Relaxed structures: Al2Se3

One point defect at a time was put into Al2Se3: Al vacancy; Se vacancy (2-fold site). The perfect cell has 30 atoms. Its lattice was held, and the atoms relaxed.

A neutral Al vacancy in Al2Se3 (I41md), 30-atom cell, spin-polarized, relaxed in r2SCAN:
29
Lattice="0 7.094 0 7.094 0 0 3.547 3.547 -16.6117" pbc="T T T"
Se 7.094 6.845 -15.208
Se 3.547 5.168 -14.252
Se 3.547 8.742 -14.279
Al 5.182 6.954 -13.85
Al 9.006 6.954 -13.85
Se 5.297 7.105 -11.477
Se 8.891 7.105 -11.477
Se 7.094 3.361 -11.4
Al 7.094 5.699 -10.805
Se 3.547 3.963 -9.656
Se 7.094 2.327 -9.251
Se 7.094 5.767 -8.38
Al 5.456 3.93 -8.311
Al 8.732 3.93 -8.311
Se 3.547 6.987 -6.92
Se 1.745 3.468 -5.949
Se 5.349 3.468 -5.949
Al 3.547 1.84 -5.621
Al 3.547 5.085 -5.539
Se 7.094 6.993 -4.172
Se 3.547 1.705 -3.208
Se 3.547 5.214 -3.15
Al 1.916 7.011 -2.82
Al 5.178 7.011 -2.82
Se 7.094 3.426 -1.412
Se 1.788 6.985 -0.42
Se 5.306 6.985 -0.42
Al 7.094 5.342 -0.063
Al 7.094 1.521 -0.042

A neutral Al vacancy in Al2Se3 (I41md), 30-atom cell, spin-polarized, relaxed in PBEsol:
29
Lattice="0 7.0367 0 7.0367 0 0 3.5184 3.5184 -16.4647" pbc="T T T"
Se 7.037 6.754 -15.101
Se 3.518 5.106 -14.094
Se 3.518 8.702 -14.138
Al 5.144 6.906 -13.714
Al 8.93 6.906 -13.714
Se 7.037 3.348 -11.304
Se 5.234 7.109 -11.342
Se 8.839 7.109 -11.342
Al 7.037 5.686 -10.689
Se 3.518 4.002 -9.628
Se 7.037 2.311 -9.165
Se 7.037 5.775 -8.26
Al 5.406 3.934 -8.241
Al 8.667 3.934 -8.241
Se 3.518 6.869 -6.914
Se 1.703 3.398 -5.888
Se 5.334 3.398 -5.888
Al 3.518 1.778 -5.598
Al 3.518 4.999 -5.482
Se 7.037 6.91 -4.19
Se 3.518 1.696 -3.182
Se 3.518 5.122 -3.091
Al 1.896 6.936 -2.803
Al 5.141 6.936 -2.803
Se 7.037 3.391 -1.448
Se 1.8 6.927 -0.399
Se 5.237 6.927 -0.399
Al 7.037 5.293 -0.071
Al 7.037 1.512 -0.036

A neutral Se vacancy (2-fold site) in Al2Se3 (I41md), 30-atom cell, relaxed in r2SCAN:
29
Lattice="0 7.094 0 7.094 0 0 3.547 3.547 -16.6117" pbc="T T T"
Se 7.094 7.094 -15.194
Se 3.547 5.304 -14.207
Se 3.547 8.884 -14.207
Al 5.173 7.094 -13.853
Al 9.015 7.094 -13.853
Se 7.094 3.547 -12.44
Se 5.306 7.094 -11.445
Se 8.883 7.094 -11.445
Al 7.094 5.459 -11.077
Al 7.094 8.729 -11.077
Se 7.094 5.279 -8.695
Se 7.094 8.909 -8.695
Al 1.819 3.547 -8.334
Al 5.275 3.547 -8.334
Se 3.547 7.094 -6.844
Se 1.745 3.547 -5.891
Se 5.349 3.547 -5.891
Al 3.547 1.937 -5.512
Al 3.547 5.157 -5.512
Se 7.094 7.094 -4.101
Se 3.547 1.793 -3.107
Se 3.547 5.301 -3.107
Al 1.922 7.094 -2.761
Al 5.172 7.094 -2.761
Se 7.094 3.547 -1.342
Se 1.792 7.094 -0.352
Se 5.302 7.094 -0.352
Al 0 1.624 -0.003
Al 0 5.47 -0.003

A neutral Se vacancy (2-fold site) in Al2Se3 (I41md), 30-atom cell, relaxed in PBEsol:
29
Lattice="0 7.0367 0 7.0367 0 0 3.5184 3.5184 -16.4647" pbc="T T T"
Se 7.037 7.037 -15.107
Se 3.518 5.233 -14.06
Se 3.518 8.84 -14.06
Al 5.135 7.037 -13.732
Al 8.939 7.037 -13.732
Se 7.037 3.518 -12.379
Se 5.236 7.037 -11.322
Se 8.838 7.037 -11.322
Al 7.037 5.411 -10.981
Al 7.037 8.663 -10.981
Se 7.037 5.252 -8.597
Se 7.037 8.822 -8.597
Al 1.825 3.518 -8.258
Al 5.212 3.518 -8.258
Se 3.518 7.037 -6.83
Se 1.7 3.518 -5.817
Se 5.337 3.518 -5.817
Al 3.518 1.92 -5.464
Al 3.518 5.117 -5.464
Se 7.037 7.037 -4.113
Se 3.518 1.806 -3.057
Se 3.518 5.23 -3.057
Al 1.902 7.037 -2.739
Al 5.134 7.037 -2.739
Se 7.037 3.518 -1.38
Se 1.805 7.037 -0.328
Se 5.232 7.037 -0.328
Al 7.037 1.615 -0.006
Al 7.037 5.421 -0.006
